Crystal record: AsSb3Se4Te2 (R3m)

AsSb3Se4Te2 was modelled from BiSb3Se4Te2 (R3m; itself made from Sb2Se2Te by substitution) by replacing Bi by As.

r2SCAN+rVV10: meta-GGA DFT (our DFT code), gave the structure
HSE06: hybrid DFT (our DFT code), at the r2SCAN+rVV10 geometry
rVV10: plane-wave DFT (our DFT code), relaxed for itself

Computing times, on virtual CPUs of a shared AMD EPYC server
Method | k-points | One run
r2SCAN+rVV10 (our DFT code) | 8×8×8 | 2.8 min on 2 CPUs
r2SCAN+rVV10 (VASP) | 8×8×8 | not given
rVV10 (our DFT code) | 8×8×8 | 3.4 min on 1 CPU
MVS (VASP) | 8×8×8 | not given
Hartree-Fock (our DFT code) | 5×5×5 | 6.3 min on 6 CPUs
HSE06 (our DFT code) | 8×8×8 | 2.2 min on 16 CPUs
One run is the wall time to compute the 10-atom cell from scratch, at fixed geometry with those k-points, plus any analysis of its bands, orbitals and charges, which differs between methods.

Spin-orbit coupling is left out of the properties listed below, though the crystal holds Sb and Te.

data_AsSb3Se4Te2
_symmetry_space_group_name_H-M 'R3m'
_symmetry_Int_Tables_number 160
_cell_length_a 4.056
_cell_length_b 4.056
_cell_length_c 58.317
_cell_angle_alpha 90
_cell_angle_beta 90
_cell_angle_gamma 120
loop_
_atom_site_label
_atom_site_fract_x
_atom_site_fract_y
_atom_site_fract_z
Se1 0 0 0.1089
Se2 0 0 0.3963
Se3 0 0 0.6057
Se4 0 0 0.8923
Sb1 0 0 0.2986
Sb2 0 0 0.1991
Sb3 0 0 0.7035
Te1 0 0 0.0009
Te2 0 0 0.4965
As1 0 0 0.7982

Band gap (eV): r2SCAN+rVV10 gives 0.37, HSE06 gives 0.57, rVV10 gives 0.13
Formation energy (eV/atom): r2SCAN+rVV10 gives −0.141, rVV10 gives −0.137
Volume per atom (Å³): r2SCAN+rVV10 gives 27.70, rVV10 gives 28.90
Harmonic-mean electron mass (m_e): r2SCAN+rVV10 gives 0.110, HSE06 gives 0.114
Harmonic-mean hole mass (m_e): r2SCAN+rVV10 gives 0.26, HSE06 gives 0.27

In r2SCAN+rVV10 the gap is indirect; the valence edge is mainly Se p; the conduction edge is mainly Sb p and As p. Hartree-Fock typically makes a semiconductor's gap 5.9 eV too wide. Hartree-Fock in our DFT code disagrees on the band gap, giving 3.75 eV. mBJ in the program VASP has no result, as it failed a test of convergence.